Relaxed structures: SnGeSeTe

In SnGeSeTe, every Ge atom was replaced by Zn, Cd or Pb. Each began in the structure of SnGeSeTe, and the atoms and the lattice relaxed within its symmetry.

SnZnSeTe (R3m), relaxed in rVV10:
{"group": "R3m", "cell": {"a": 4.172, "c": 23.606}, "sites": [["Se", "3a", 0, 0, 0.7938], ["Sn", "3a", 0, 0, 0.0117], ["Te", "3a", 0, 0, 0.2709], ["Zn", "3a", 0, 0, 0.4866]]}
